Relaxed structures: Fe4PtNi3

In Fe4PtNi3, one Pt atom in 4 was replaced by Zn or Ir. All runs used one cell of 32 atoms, in which the atoms and the lattice relaxed.

Zn substituting for Pt in Fe4PtNi3 (Cmmm), 1 in 4, spin-polarized, relaxed in PBE:
{"group": "Fmmm", "cell": {"a": 10.211, "b": 10.231, "c": 14.652}, "sites": [["Fe", "32p", 0.1243, 0.128, 0.1244], ["Fe", "32p", 0.125, 0.1294, 0.375], ["Ni", "8c", 0, 0.25, 0.25], ["Ni", "8e", 0.25, 0.25, 0], ["Ni", "8f", 0.25, 0.25, 0.25], ["Ni", "8g", 0.2466, 0, 0], ["Ni", "8h", 0, 0.2471, 0], ["Ni", "8i", 0, 0, 0.2491], ["Pt", "4b", 0, 0, 0.5], ["Pt", "8d", 0.25, 0, 0.25], ["Zn", "4a", 0, 0, 0]]}

Ir substituting for Pt in Fe4PtNi3 (Cmmm), 1 in 4, spin-polarized, relaxed in PBE:
{"group": "Fmmm", "cell": {"a": 10.272, "b": 10.287, "c": 14.555}, "sites": [["Fe", "32p", 0.1241, 0.1278, 0.1243], ["Fe", "32p", 0.1252, 0.1296, 0.3751], ["Ir", "4a", 0, 0, 0], ["Ni", "8c", 0, 0.25, 0.25], ["Ni", "8e", 0.25, 0.25, 0], ["Ni", "8f", 0.25, 0.25, 0.25], ["Ni", "8g", 0.2498, 0, 0], ["Ni", "8h", 0, 0.2496, 0], ["Ni", "8i", 0, 0, 0.2507], ["Pt", "4b", 0, 0, 0.5], ["Pt", "8d", 0.25, 0, 0.25]]}
